Relaxed structures: NbV5W4

Films of NbV5W4 with (110) faces were cut to different thicknesses. Each has the bulk's composition, and bare surfaces. The in-plane lattice was held at the bulk's, and all atoms relaxed.

The (110) surface of NbV5W4 (P4/mmm), 4.3 Å film, relaxed in r2SCAN:
20
Lattice="15.5041 0 0 0 4.3488 0 0 0 15.1612" pbc="T T F"
Nb 0 2.174 6.521
V 1.682 0 6.618
V 4.716 0 6.578
V 7.752 0 6.594
V 10.788 0 6.578
V 13.822 0 6.618
W 3.174 2.174 6.588
W 6.23 2.174 6.572
W 9.274 2.174 6.572
W 12.33 2.174 6.588
V 1.682 2.174 8.544
V 13.822 2.174 8.544
Nb 0 0 8.64
W 3.174 0 8.573
W 6.23 0 8.589
W 9.274 0 8.589
W 12.33 0 8.573
V 4.716 2.174 8.583
V 7.752 2.174 8.567
V 10.788 2.174 8.583

The (110) surface of NbV5W4 (P4/mmm), 4.3 Å film, relaxed in PBEsol:
20
Lattice="15.3835 0 0 0 4.3224 0 0 0 15.1612" pbc="T T F"
Nb 0 2.161 6.499
V 1.63 0 6.632
V 4.659 0 6.59
V 7.692 0 6.598
V 10.725 0 6.59
V 13.753 0 6.632
W 3.135 2.161 6.594
W 6.175 2.161 6.588
W 9.208 2.161 6.588
W 12.248 2.161 6.594
V 1.63 2.161 8.529
V 13.753 2.161 8.529
W 3.135 0 8.567
W 6.175 0 8.573
W 9.208 0 8.573
W 12.248 0 8.567
V 4.659 2.161 8.571
V 7.692 2.161 8.564
V 10.725 2.161 8.571
Nb 0 0 8.662

The (110) surface of NbV5W4 (P4/mmm), 6.5 Å film, relaxed in r2SCAN:
30
Lattice="15.5041 0 0 0 4.3488 0 0 0 17.3224" pbc="T T F"
Nb 0 2.174 6.425
V 1.684 0 6.542
V 7.752 0 6.549
V 13.82 0 6.542
W 3.16 2.174 6.539
W 6.226 2.174 6.52
W 9.278 2.174 6.52
W 12.344 2.174 6.539
V 4.714 0 6.552
V 10.791 0 6.552
Nb 0 0 8.661
W 3.135 0 8.661
W 6.218 0 8.661
W 9.286 0 8.661
W 12.369 0 8.661
V 1.614 2.174 8.661
V 4.692 2.174 8.661
V 7.752 2.174 8.661
V 10.813 2.174 8.661
V 13.89 2.174 8.661
V 1.684 0 10.781
V 4.714 0 10.77
V 7.752 0 10.773
V 10.791 0 10.77
V 13.82 0 10.781
W 3.16 2.174 10.783
W 6.226 2.174 10.802
W 9.278 2.174 10.802
W 12.344 2.174 10.783
Nb 0 2.174 10.898

The (110) surface of NbV5W4 (P4/mmm), 6.5 Å film, relaxed in PBEsol:
30
Lattice="15.3835 0 0 0 4.3224 0 0 0 17.3224" pbc="T T F"
Nb 0 2.161 6.43
W 3.128 2.161 6.55
W 6.175 2.161 6.53
W 9.209 2.161 6.53
W 12.256 2.161 6.55
V 1.648 0 6.558
V 4.667 0 6.566
V 7.692 0 6.565
V 10.717 0 6.566
V 13.736 0 6.558
Nb 0 0 8.661
W 3.106 0 8.661
W 6.167 0 8.661
W 9.217 0 8.661
W 12.277 0 8.661
V 1.59 2.161 8.661
V 4.649 2.161 8.661
V 7.692 2.161 8.661
V 10.734 2.161 8.661
V 13.794 2.161 8.661
V 1.648 0 10.765
V 4.667 0 10.756
V 7.692 0 10.758
V 10.717 0 10.756
V 13.736 0 10.765
W 3.128 2.161 10.773
W 6.175 2.161 10.792
W 9.209 2.161 10.792
W 12.256 2.161 10.773
Nb 0 2.161 10.893
